Relaxed structures: Pb4Se3Te

In Pb4Se3Te, one Te atom in 4 was replaced by P or Bi. All runs used one cell of 32 atoms, in which the atoms and the lattice relaxed.

Pb4Se3Te (P4/mmm), relaxed in r2SCAN (VASP):
{"group": "P4/mmm", "cell": {"a": 4.442, "c": 12.535}, "sites": [["Pb", "1a", 0, 0, 0], ["Pb", "1b", 0, 0, 0.5], ["Pb", "2h", 0.5, 0.5, 0.2424], ["Se", "1c", 0.5, 0.5, 0], ["Se", "2g", 0, 0, 0.2476], ["Te", "1d", 0.5, 0.5, 0.5]]}

P substituting for Te in Pb4Se3Te (P4/mmm), 1 in 4, relaxed in r2SCAN (VASP):
{"group": "I4/mmm", "cell": {"a": 8.787, "c": 24.957}, "sites": [["P", "2b", 0, 0, 0.5], ["Pb", "4e", 0, 0, 0.1276], ["Pb", "4e", 0, 0, 0.3803], ["Pb", "8f", 0.25, 0.25, 0.25], ["Pb", "8g", 0, 0.5, 0.1292], ["Pb", "8h", 0.2358, 0.2358, 0.5], ["Se", "4d", 0, 0.5, 0.25], ["Se", "4e", 0, 0, 0.2514], ["Se", "16m", 0.2497, 0.2497, 0.3745], ["Te", "2a", 0, 0, 0], ["Te", "4c", 0, 0.5, 0]]}

P substituting for Te in Pb4Se3Te (P4/mmm), 1 in 4, relaxed in PBEsol (VASP):
{"group": "I4/mmm", "cell": {"a": 8.679, "c": 24.642}, "sites": [["P", "2b", 0, 0, 0.5], ["Pb", "4e", 0, 0, 0.128], ["Pb", "4e", 0, 0, 0.3804], ["Pb", "8f", 0.25, 0.25, 0.25], ["Pb", "8g", 0, 0.5, 0.129], ["Pb", "8h", 0.2362, 0.2362, 0.5], ["Se", "4d", 0, 0.5, 0.25], ["Se", "4e", 0, 0, 0.2521], ["Se", "16m", 0.2498, 0.2498, 0.3745], ["Te", "2a", 0, 0, 0], ["Te", "4c", 0, 0.5, 0]]}

Bi substituting for Te in Pb4Se3Te (P4/mmm), 1 in 4, spin-polarized, relaxed in r2SCAN (VASP):
{"group": "I4/mmm", "cell": {"a": 8.861, "c": 25.163}, "sites": [["Bi", "2b", 0, 0, 0.5], ["Pb", "4e", 0, 0, 0.1305], ["Pb", "4e", 0, 0, 0.372], ["Pb", "8f", 0.25, 0.25, 0.25], ["Pb", "8g", 0, 0.5, 0.1291], ["Pb", "8h", 0.2494, 0.2494, 0.5], ["Se", "4d", 0, 0.5, 0.25], ["Se", "4e", 0, 0, 0.2492], ["Se", "16m", 0.2496, 0.2496, 0.1263], ["Te", "2a", 0, 0, 0], ["Te", "4c", 0, 0.5, 0]]}

Bi substituting for Te in Pb4Se3Te (P4/mmm), 1 in 4, spin-polarized, relaxed in PBEsol (VASP):
{"group": "I4/mmm", "cell": {"a": 8.751, "c": 24.84}, "sites": [["Bi", "2b", 0, 0, 0.5], ["Pb", "4e", 0, 0, 0.13], ["Pb", "4e", 0, 0, 0.3718], ["Pb", "8f", 0.25, 0.25, 0.25], ["Pb", "8g", 0, 0.5, 0.129], ["Pb", "8h", 0.2495, 0.2495, 0.5], ["Se", "4d", 0, 0.5, 0.25], ["Se", "4e", 0, 0, 0.2495], ["Se", "16m", 0.2495, 0.2495, 0.126], ["Te", "2a", 0, 0, 0], ["Te", "4c", 0, 0.5, 0]]}
